Relaxed structures: In2Al3As5

In In2Al3As5, every As atom was replaced by P or Sb. Each began in the structure of In2Al3As5, and the atoms and the lattice relaxed within its symmetry.

In2Al3As5 (Imm2), relaxed in r2SCAN:
{"group": "Imm2", "cell": {"a": 4.129, "b": 20.644, "c": 5.846}, "sites": [["Al", "2a", 0, 0, 0.0022], ["Al", "4d", 0, 0.2009, 0.9987], ["As", "2b", 0, 0.5, 0.7335], ["As", "4d", 0, 0.1001, 0.775], ["As", "4d", 0, 0.2936, 0.7338], ["In", "4d", 0, 0.3972, 0.9997]]}

In2Al3P5 (Imm2), relaxed in r2SCAN:
{"group": "Imm2", "cell": {"a": 3.986, "b": 19.936, "c": 5.646}, "sites": [["Al", "2a", 0, 0, 0.9977], ["Al", "4d", 0, 0.201, 0.0015], ["In", "4d", 0, 0.3971, 0.0002], ["P", "2b", 0, 0.5, 0.2672], ["P", "4d", 0, 0.1001, 0.2238], ["P", "4d", 0, 0.2934, 0.2669]]}

In2Al3Sb5 (Imm2), relaxed in r2SCAN:
{"group": "Imm2", "cell": {"a": 4.471, "b": 22.34, "c": 6.323}, "sites": [["Al", "2b", 0, 0.5, 0.0018], ["Al", "4d", 0, 0.2995, 0.9994], ["In", "4d", 0, 0.1024, 0.9995], ["Sb", "2a", 0, 0, 0.7371], ["Sb", "4d", 0, 0.2053, 0.737], ["Sb", "4d", 0, 0.4, 0.7696]]}

In2Al3Sb5 (Imm2), relaxed in PBEsol:
{"group": "Imm2", "cell": {"a": 4.456, "b": 22.247, "c": 6.29}, "sites": [["Al", "2b", 0, 0.5, 0.0019], ["Al", "4d", 0, 0.2995, 0.9997], ["In", "4d", 0, 0.1025, 0.9995], ["Sb", "2a", 0, 0, 0.7375], ["Sb", "4d", 0, 0.2053, 0.7373], ["Sb", "4d", 0, 0.4, 0.7689]]}

In2Al3P5 (Imm2), held on the lattice of In2Al3As5, relaxed in r2SCAN:
{"group": "Imm2", "cell": {"a": 4.129, "b": 20.644, "c": 5.846}, "sites": [["Al", "2a", 0, 0, 0.0021], ["Al", "4d", 0, 0.2012, 0.9974], ["In", "4d", 0, 0.3975, 0.0009], ["P", "2b", 0, 0.5, 0.7326], ["P", "4d", 0, 0.1002, 0.7755], ["P", "4d", 0, 0.2937, 0.7338]]}

In2Al3P5 (Imm2), held on the lattice of In2Al3As5, relaxed in PBEsol:
{"group": "Imm2", "cell": {"a": 4.125, "b": 20.609, "c": 5.828}, "sites": [["Al", "2a", 0, 0, 0.998], ["Al", "4d", 0, 0.2012, 0.0023], ["In", "4d", 0, 0.3976, 0.9991], ["P", "2b", 0, 0.5, 0.2669], ["P", "4d", 0, 0.1002, 0.2255], ["P", "4d", 0, 0.294, 0.2657]]}
